Relaxed structures: WO3

Hydrostatic pressure was applied to WO3. The atoms and the lattice relaxed at each pressure.

WO3 (P21/c), at 2 GPa, relaxed in PBE (VASP):
{"group": "P2_1/c", "cell": {"a": 7.609, "b": 7.446, "c": 7.737, "beta": 91.07}, "sites": [["O", "4e", 0.0078, 0.7135, 0.4944], ["O", "4e", 0.0313, 0.5014, 0.7863], ["O", "4e", 0.2423, 0.2168, 0.7474], ["O", "4e", 0.2574, 0.718, 0.2474], ["O", "4e", 0.4676, 0.5023, 0.7169], ["O", "4e", 0.4913, 0.2165, 0.4942], ["W", "4e", 0.021, 0.7412, 0.2212], ["W", "4e", 0.4764, 0.2471, 0.222]]}

WO3 (P21/c), at 4 GPa, relaxed in PBE (VASP):
{"group": "P2_1/c", "cell": {"a": 7.471, "b": 7.522, "c": 7.532, "beta": 91.87}, "sites": [["O", "4e", 0.0012, 0.2062, 0.9948], ["O", "4e", 0.0477, 0.5055, 0.7921], ["O", "4e", 0.2469, 0.2016, 0.751], ["O", "4e", 0.2531, 0.7021, 0.2507], ["O", "4e", 0.4524, 0.0063, 0.2049], ["O", "4e", 0.4983, 0.7085, 0.9957], ["W", "4e", 0.0094, 0.7203, 0.2647], ["W", "4e", 0.4909, 0.2247, 0.7713]]}
